Relaxed structures: ZrTi2VSi4

Hydrostatic pressure was applied to ZrTi2VSi4. The atoms and the lattice relaxed at each pressure.

ZrTi2VSi4 (Pmmm), at 5 GPa, relaxed in PBEsol (GPAW):
{"group": "Pmmm", "cell": {"a": 3.55, "b": 4.227, "c": 7.547}, "sites": [["Si", "2q", 0, 0, 0.2354], ["Si", "2t", 0.5, 0.5, 0.2383], ["Ti", "1b", 0.5, 0, 0], ["Ti", "1g", 0, 0.5, 0.5], ["V", "1e", 0, 0.5, 0], ["Zr", "1d", 0.5, 0, 0.5]]}

ZrTi2VSi4 (Pmmm), at 10 GPa, relaxed in PBEsol (GPAW):
{"group": "Pmmm", "cell": {"a": 3.519, "b": 4.165, "c": 7.508}, "sites": [["Si", "2q", 0, 0, 0.2356], ["Si", "2t", 0.5, 0.5, 0.2385], ["Ti", "1b", 0.5, 0, 0], ["Ti", "1g", 0, 0.5, 0.5], ["V", "1e", 0, 0.5, 0], ["Zr", "1d", 0.5, 0, 0.5]]}

ZrTi2VSi4 (Pmmm), at 20 GPa, relaxed in PBEsol (GPAW):
{"group": "Pmmm", "cell": {"a": 3.468, "b": 4.058, "c": 7.441}, "sites": [["Si", "2q", 0, 0, 0.236], ["Si", "2t", 0.5, 0.5, 0.2387], ["Ti", "1b", 0.5, 0, 0], ["Ti", "1g", 0, 0.5, 0.5], ["V", "1e", 0, 0.5, 0], ["Zr", "1d", 0.5, 0, 0.5]]}
